Crystal record: Cs2U2O6BrCl (Pm)

Cs2U2O6BrCl was modelled from CsUO3Cl (P21/m) by replacing 50% of the Cl by Br in an ordered pattern.

The geometry is from r2SCAN (our DFT code, 500 eV cutoff) under symmetry constraints. Single-point runs followed with the hybrid HSE06 (our DFT code). Values from PBEsol (VASP) follow a separate relaxation.

Computing times, on virtual CPUs of a shared AMD EPYC server
Method | k-points | One run
r2SCAN (our DFT code) | 3×6×3 | 3 min on 1 CPU
PBEsol (VASP) | 3×6×3 | not given
HLE17 (VASP) | 3×6×3 | not given
MS2 (VASP) | 3×6×3 | not given
HSE06 (our DFT code) | 2×3×2 | 4.1 min on 1 CPU
HISS (our DFT code) | 2×3×2 | 5.2 min on 1 CPU
One run is the wall time to compute the 12-atom cell from scratch, at fixed geometry with those k-points, plus any analysis of its bands, orbitals and charges, which differs between methods.

The formation energy's elemental references include the Br2 molecule. Spin-orbit coupling is left out of the properties listed below, though it is strong in a 5f shell. Spin-orbit coupling splits 5f bands by about 1 eV, so the gaps, masses and densities of states of a method without it are rough.

The crystal is monoclinic (Pm). Its primitive cell in fractional coordinates:
a, b, c = 7.816, 4.163, 9.104 Å; α, β, γ = 90°, 105.27°, 90°
O 0.5541 0.25 0.5754
O 0.452 0.75 0.4143
O 0.1793 0.25 0.3872
O 0.8253 0.75 0.614
O 0.5808 0.25 0.2576
O 0.4099 0.75 0.7239
Br 0.7649 0.25 0.9161
Cl 0.2258 0.75 0.0966
Cs 0.1483 0.25 0.7609
Cs 0.8622 0.75 0.2636
U 0.3862 0.25 0.33
U 0.6114 0.75 0.6605

Property | r2SCAN | HSE06 | PBEsol
Band gap (eV) | 2.10 | 3.72 | 1.82
Formation energy (eV/atom) | −2.909 | n/a | −2.725
Volume per atom (Å³) | 23.81 | n/a | 22.99
Mean static permittivity | 9.6 | n/a | 10.5
Bulk modulus (GPa) | n/a | n/a | 24
Long-wavelength refractive index | 1.84 | n/a | 1.94

In r2SCAN the gap is direct; the valence edge is mainly O p and U f; the conduction edge is mainly U f.

At 0 K, r2SCAN finds no imaginary vibration at the zone centre.